Relaxed structures: CaMn2Si4O12

In CaMn2Si4O12, every Mn atom was replaced by Fe or Co. Each began in the structure of CaMn2Si4O12, and the atoms and the lattice relaxed within its symmetry.

CaFe2Si4O12 (C2), spin-polarized, not the ground state, relaxed in r2SCAN:
{"group": "C2", "cell": {"a": 9.672, "b": 8.825, "c": 5.28, "beta": 107.08}, "sites": [["Ca", "2b", 0, 0.697, 0.5], ["Fe", "2a", 0, 0.9089, 0], ["Fe", "2b", 0, 0.1136, 0.5], ["O", "4c", 0.1147, 0.9154, 0.3909], ["O", "4c", 0.1159, 0.0717, 0.8816], ["O", "4c", 0.1356, 0.752, 0.9402], ["O", "4c", 0.1454, 0.5177, 0.2513], ["O", "4c", 0.148, 0.2415, 0.4579], ["O", "4c", 0.1496, 0.4943, 0.7388], ["Si", "4c", 0.2087, 0.4096, 0.5133], ["Si", "4c", 0.2095, 0.5881, 0.0214]]}

CaFe2Si4O12 (C2), spin-polarized, not the ground state, relaxed in PBEsol:
{"group": "C2", "cell": {"a": 9.696, "b": 8.826, "c": 5.284, "beta": 107.17}, "sites": [["Ca", "2b", 0, 0.6979, 0.5], ["Fe", "2a", 0, 0.9077, 0], ["Fe", "2b", 0, 0.1142, 0.5], ["O", "4c", 0.1139, 0.9143, 0.3908], ["O", "4c", 0.1148, 0.0714, 0.8809], ["O", "4c", 0.1357, 0.7531, 0.94], ["O", "4c", 0.1443, 0.5177, 0.2511], ["O", "4c", 0.1478, 0.2404, 0.4598], ["O", "4c", 0.1487, 0.4953, 0.7381], ["Si", "4c", 0.2092, 0.4096, 0.5144], ["Si", "4c", 0.2102, 0.5885, 0.0228]]}

CaCo2Si4O12 (C2), spin-polarized, relaxed in r2SCAN:
{"group": "C2", "cell": {"a": 9.632, "b": 8.736, "c": 5.266, "beta": 106.77}, "sites": [["Ca", "2b", 0, 0.6983, 0.5], ["Co", "2a", 0, 0.9107, 0], ["Co", "2b", 0, 0.109, 0.5], ["O", "4c", 0.1145, 0.9154, 0.3923], ["O", "4c", 0.1148, 0.0705, 0.8785], ["O", "4c", 0.1369, 0.7553, 0.9417], ["O", "4c", 0.1445, 0.5181, 0.2544], ["O", "4c", 0.1476, 0.2394, 0.46], ["O", "4c", 0.1496, 0.4944, 0.743], ["Si", "4c", 0.209, 0.4091, 0.5171], ["Si", "4c", 0.2094, 0.5891, 0.0246]]}

CaCo2Si4O12 (C2), spin-polarized, relaxed in PBEsol:
{"group": "C2", "cell": {"a": 9.638, "b": 8.746, "c": 5.272, "beta": 107.13}, "sites": [["Ca", "2b", 0, 0.7, 0.5], ["Co", "2a", 0, 0.9116, 0], ["Co", "2b", 0, 0.1102, 0.5], ["O", "4c", 0.1131, 0.0717, 0.8786], ["O", "4c", 0.1135, 0.9148, 0.3933], ["O", "4c", 0.1364, 0.7552, 0.9402], ["O", "4c", 0.1434, 0.5172, 0.2517], ["O", "4c", 0.1461, 0.238, 0.4589], ["O", "4c", 0.1485, 0.4942, 0.7404], ["Si", "4c", 0.2094, 0.4089, 0.5161], ["Si", "4c", 0.21, 0.5893, 0.0241]]}
